Triclinic Rb2Al2Se3S from first principles

Rb2Al2Se3S was derived from RbAlS2 (C2/c) by replacing 75% of the S by Se in an ordered pattern.

VASP relaxed the cell in HSE06, with PBE PAW potentials (Al, S, Se, Rb_sv), a 450 eV cutoff, Gaussian smearing of 0.02 eV, 25% exact exchange screened at 0.2 1/Å, and energies, forces and stresses corrected to twice the k-points along each axis by r2SCAN's change. That geometry also served for TASK (VASP). A copy was also relaxed with r2SCAN (VASP).

Computing times, on virtual CPUs of a shared Intel Xeon server
Method | k-points | One run
HSE06 (VASP) | 2×2×2 | 4.5 min on 1 CPU
r2SCAN (VASP) | 4×4×5 | 4.9 min on 1 CPU
TASK (VASP) | 4×4×5 | 5.9 min on 1 CPU
HSE12s (VASP) | 3×3×3 | 2.6 min on 8 CPUs
One run is the wall time to compute the 8-atom cell from scratch, at fixed geometry with those k-points, plus any analysis of its bands, orbitals and charges, which differs between methods. Semilocal runs correct the energies, forces and stresses of HSE06 (VASP) for a coarse k-mesh, and a single run's time leaves them out.

Optical values are for the mean permittivity over polarisations, from direct transitions, broadened by 0.1 eV or more, and lack excitons, local fields and phonons. They have a k-mesh of their own (6×6×8), which can leave them a few per cent off. For HSE06 they come from its own bands, often on a coarser mesh. The onset of absorption is not the band gap. In tests on known crystals, it was typically 23% too low in PBEsol and 8% too low in r2SCAN, but 9% too high with the hybrid HSE06. In tests on transparent crystals, the index at 589 nm was typically 11% too high in PBEsol and 6% too high in r2SCAN, and 3 or 4% off with the hybrid HSE06. TASK is a meta-GGA for band gaps, whose exchange depends strongly on the kinetic energy density, with LDA correlation. The HSE06 k-mesh is coarse, which can put its gap about 0.1 eV off.

data_Rb2Al2Se3S
_symmetry_space_group_name_H-M 'P1'
_symmetry_Int_Tables_number 1
_cell_length_a 5.964
_cell_length_b 7.184
_cell_length_c 7.185
_cell_angle_alpha 113.4
_cell_angle_beta 103.88
_cell_angle_gamma 102.97
loop_
_atom_site_label
_atom_site_fract_x
_atom_site_fract_y
_atom_site_fract_z
Al1 0.2586 0.4965 0.5078
Al2 0.7513 0.5031 0.4981
Se1 0.1142 0.7933 0.5866
Se2 0.8969 0.207 0.4255
Se3 0.3895 0.4194 0.2036
S1 0.6107 0.5745 0.7732
Rb1 0.237 0.8589 0.1402
Rb2 0.7419 0.1475 0.8649

At 0 K, PBEsol in the program VASP finds a vibration that is very soft or unstable.

Property | HSE06 | r2SCAN | TASK
Band gap (eV) | 3.77 | 3.37 | 5.24
Volume per atom (Å³) | 32.00 | 31.19 | n/a
Onset of strong absorption (10 per μm), in eV | 4.93 | 4.45 | 5.97
Reflectance at 589 nm (%) | 10.9 | 12.3 | 8.5
Refractive index at 589 nm | 1.99 | 2.08 | 1.82

In HSE06 the gap is nearly direct.